Relaxed structures: Co3Pt4Ni2

Films of Co3Pt4Ni2 were cut with (001) or (100) faces. Each has the bulk's composition, and bare surfaces. Indices refer to the conventional cell of the ordered crystal (C2/m). The in-plane lattice was held at the bulk's, and all atoms relaxed.

Co3Pt4Ni2 (C2/m), spin-polarized, relaxed in PBEsol:
{"group": "C2/m", "cell": {"a": 8.155, "b": 3.725, "c": 7.834, "beta": 106.76}, "sites": [["Co", "2a", 0, 0, 0], ["Co", "4i", 0.1676, 0.5, 0.5518], ["Ni", "4i", 0.1709, 0.5, 0.2291], ["Pt", "4i", 0.0093, 0, 0.3352], ["Pt", "4i", 0.1662, 0.5, 0.8876]]}

The (001) surface of Co3Pt4Ni2 (C2/m), 15.0 Å film, spin-polarized, relaxed in r2SCAN:
18
Lattice="3.7967 0 0 -1.8984 4.0691 0 0 0 27.2243" pbc="T T F"
Co 0 3.983 6.663
Pt 0 1.568 7.214
Ni 1.898 3.167 8.079
Pt 1.898 0.759 9.008
Co 0 2.332 9.797
Pt 1.898 3.916 10.673
Ni 1.898 1.415 11.559
Pt 0 2.964 12.35
Co 0 0.569 13.219
Co 1.898 2.126 14.005
Pt 0 3.799 14.874
Ni 0 1.279 15.665
Pt 1.898 2.847 16.551
Co 1.898 0.362 17.427
Pt 0 1.936 18.216
Ni 1.898 3.596 19.145
Pt 1.898 1.126 20.01
Co 0 2.781 20.561

The (001) surface of Co3Pt4Ni2 (C2/m), 15.0 Å film, spin-polarized, relaxed in PBEsol:
18
Lattice="3.7248 0 0 -1.8624 4.0772 0 0 0 27.2243" pbc="T T F"
Co 0 3.889 6.731
Pt 0 1.482 7.28
Ni 1.862 3.084 8.132
Pt 1.862 0.67 9.042
Co 0 2.257 9.861
Pt 1.862 3.862 10.704
Ni 1.862 1.379 11.592
Pt 0 2.938 12.375
Co 0 0.556 13.213
Co 1.862 2.144 14.012
Pt 0 3.84 14.849
Ni 0 1.322 15.633
Pt 1.862 2.916 16.521
Co 1.862 0.443 17.363
Pt 0 2.03 18.182
Ni 1.862 3.693 19.092
Pt 1.862 1.218 19.944
Co 0 2.888 20.493

The (100) surface of Co3Pt4Ni2 (C2/m), 7.8 Å film, spin-polarized, relaxed in r2SCAN:
18
Lattice="3.7967 0 0 0 7.8718 0 0 0 19.5729" pbc="T T F"
Ni 0 5.329 6.639
Pt 0 7.851 6.606
Co 0 2.671 6.77
Pt 1.898 4.049 7.742
Co 1.898 6.609 7.676
Pt 1.898 1.361 7.847
Pt 0 5.399 9.146
Ni 0 0.191 9.157
Co 0 2.744 9.174
Co 1.898 1.584 10.399
Ni 1.898 4.136 10.416
Pt 1.898 6.8 10.427
Pt 0 2.966 11.726
Pt 0 0.278 11.831
Co 0 5.59 11.896
Co 1.898 1.656 12.803
Ni 1.898 6.87 12.934
Pt 1.898 4.348 12.967

The (100) surface of Co3Pt4Ni2 (C2/m), 7.8 Å film, spin-polarized, relaxed in PBEsol:
18
Lattice="3.7248 0 0 0 7.8337 0 0 0 19.5729" pbc="T T F"
Pt 0 0.038 6.636
Co 0 2.716 6.748
Ni 0 5.388 6.655
Pt 1.862 4.075 7.699
Co 1.862 6.635 7.767
Pt 1.862 1.429 7.877
Co 0 2.742 9.14
Ni 0 0.239 9.2
Pt 0 5.377 9.163
Co 1.862 1.564 10.433
Ni 1.862 4.068 10.373
Pt 1.862 6.763 10.41
Pt 0 2.877 11.696
Co 0 5.505 11.806
Pt 0 0.231 11.874
Co 1.862 1.59 12.825
Pt 1.862 4.268 12.937
Ni 1.862 6.752 12.918
